Relaxed structures: CaTi4O8

One point defect at a time was put into CaTi4O8: O vacancy (site 1 of 2); O vacancy (site 2 of 2); Ti vacancy (site 1 of 2). The perfect cell has 26 atoms. Its lattice was held, and the atoms relaxed.

CaTi4O8 (R-3m), relaxed in r2SCAN:
{"group": "R-3m", "cell": {"a": 5.892, "c": 16.831}, "sites": [["Ca", "3a", 0, 0, 0], ["O", "6c", 0, 0, 0.2249], ["O", "18h", 0.0078, 0.5039, 0.7691], ["Ti", "3b", 0, 0, 0.5], ["Ti", "9d", 0, 0.5, 0.5]]}

A neutral O vacancy (site 1 of 2) in CaTi4O8 (R-3m), 26-atom cell, relaxed in r2SCAN:
{"group": "R3m", "cell": {"a": 5.892, "c": 33.662}, "sites": [["Ca", "3a", 0, 0, 0.5004], ["Ca", "3a", 0, 0, 0], ["O", "3a", 0, 0, 0.3846], ["O", "3a", 0, 0, 0.6124], ["O", "3a", 0, 0, 0.8875], ["O", "9b", 0.0075, 0.5038, 0.1156], ["O", "9b", 0.0084, 0.5042, 0.6156], ["O", "9b", 0.1689, 0.3377, 0.7186], ["O", "9b", 0.1703, 0.3407, 0.2179], ["Ti", "3a", 0, 0, 0.2503], ["Ti", "3a", 0, 0, 0.7518], ["Ti", "9b", 0.1667, 0.3334, 0.5834], ["Ti", "9b", 0.1677, 0.3355, 0.0823]]}

A neutral O vacancy (site 1 of 2) in CaTi4O8 (R-3m), 26-atom cell, relaxed in PBEsol:
{"group": "R3m", "cell": {"a": 5.844, "c": 33.602}, "sites": [["Ca", "3a", 0, 0, 0.4997], ["Ca", "3a", 0, 0, 0], ["O", "3a", 0, 0, 0.1128], ["O", "3a", 0, 0, 0.3871], ["O", "3a", 0, 0, 0.6155], ["O", "9b", 0.0042, 0.5021, 0.6151], ["O", "9b", 0.0064, 0.5032, 0.1157], ["O", "9b", 0.17, 0.3401, 0.2173], ["O", "9b", 0.1703, 0.3405, 0.7174], ["Ti", "3a", 0, 0, 0.2481], ["Ti", "3a", 0, 0, 0.7498], ["Ti", "9b", 0, 0.5, 0.7499], ["Ti", "9b", 0.0041, 0.502, 0.2512]]}

A neutral O vacancy (site 2 of 2) in CaTi4O8 (R-3m), 26-atom cell, relaxed in r2SCAN:
25
Lattice="-5.8922 0 0 2.9461 -5.1028 0 0 3.4018 11.2206" pbc="T T T"
O -2.896 -3.471 1.728
O -4.401 -0.861 1.731
O -1.388 -0.859 1.728
O 0.044 -3.427 1.829
Ti -2.899 -1.728 2.817
Ti 0.047 -1.726 2.808
Ti -4.374 0.822 2.808
Ti -1.426 0.823 2.798
O 0.046 -0.027 3.791
O -1.394 -2.597 3.899
O 1.483 -2.602 3.894
O -2.897 0.016 3.894
Ca 0.006 -3.405 5.576
O -0.04 -1.714 7.334
O -4.428 0.892 7.334
O -3.04 -1.647 7.393
Ti -1.596 -2.481 8.228
Ti -0.072 0.042 8.433
Ti 1.386 -2.519 8.517
Ti -3.018 0.059 8.517
O -3.035 1.752 9.371
O -1.535 -0.875 9.456
O -0.009 1.767 9.456
O 1.498 -0.865 9.599
Ca -5.803 3.35 11.218

A neutral O vacancy (site 2 of 2) in CaTi4O8 (R-3m), 26-atom cell, relaxed in PBEsol:
25
Lattice="-5.8435 0 0 2.9218 -5.0606 0 0 3.3738 11.2008" pbc="T T T"
O -2.866 -3.44 1.715
O -4.355 -0.859 1.718
O -1.376 -0.858 1.715
O 0.05 -3.402 1.812
Ti -2.87 -1.717 2.814
Ti 0.052 -1.715 2.805
Ti -4.332 0.812 2.805
Ti -1.408 0.813 2.796
O 0.051 -0.03 3.801
O -1.381 -2.577 3.906
O 1.481 -2.581 3.901
O -2.868 0.008 3.901
Ca 0.014 -3.382 5.567
O -0.043 -1.694 7.307
O -4.398 0.884 7.307
O -3.031 -1.624 7.364
Ti -1.593 -2.454 8.21
Ti -0.071 0.041 8.404
Ti 1.368 -2.485 8.505
Ti -3.008 0.058 8.505
O -1.524 -0.865 9.446
O -3.023 1.746 9.358
O -0.013 1.752 9.446
O 1.482 -0.856 9.596
Ca -5.75 3.32 11.197

A neutral Ti vacancy (site 1 of 2) in CaTi4O8 (R-3m), 26-atom cell, relaxed in r2SCAN:
25
Lattice="-5.8922 0 0 2.9461 -5.1028 0 0 3.4018 11.2206" pbc="T T T"
O -2.82 -3.361 1.789
O 0.215 -3.301 1.828
O -4.301 -0.791 1.78
O -1.301 -0.766 1.854
Ti -1.244 -4.146 2.546
Ti -2.758 -1.616 2.779
Ti 0.187 -1.6 2.935
Ti 1.681 -4.176 2.968
O -1.313 -2.526 3.772
O -2.827 0.098 3.777
O 0.203 0.09 3.794
O 1.611 -2.49 3.863
Ca -3.227 1.554 5.795
O -0.125 -1.953 7.292
O -1.813 0.817 7.298
O -3.087 -1.753 7.384
O -4.493 0.888 7.382
Ti -1.509 2.324 8.345
Ti -1.514 -2.438 8.44
Ti -3.293 -0.052 8.447
O -3.085 1.645 9.437
O 1.424 -1.05 9.484
O -1.792 -0.959 9.532
O -0.12 1.797 9.476
Ca -0.199 3.305 11.027

A neutral Ti vacancy (site 1 of 2) in CaTi4O8 (R-3m), 26-atom cell, relaxed in PBEsol:
25
Lattice="-5.8435 0 0 2.9218 -5.0606 0 0 3.3738 11.2008" pbc="T T T"
O -2.833 -3.349 1.771
O 0.171 -3.301 1.817
O -4.296 -0.803 1.757
O -1.329 -0.778 1.822
Ti -1.286 -4.14 2.585
Ti -2.777 -1.626 2.788
Ti 1.622 -4.165 2.942
Ti 0.142 -1.615 2.887
O -1.339 -2.518 3.789
O -2.838 0.075 3.798
O 0.165 0.066 3.787
O 1.561 -2.485 3.863
Ca -3.165 1.59 5.786
O -0.089 -1.908 7.293
O -1.76 0.829 7.272
O -3.017 -1.726 7.363
O -4.419 0.903 7.37
Ti -1.467 2.347 8.324
Ti -3.191 -0.045 8.416
Ti -1.468 -2.438 8.452
O -3.013 1.642 9.43
O 1.44 -1.02 9.452
O -1.745 -0.932 9.525
O -0.085 1.796 9.472
Ca -0.192 3.308 11.011
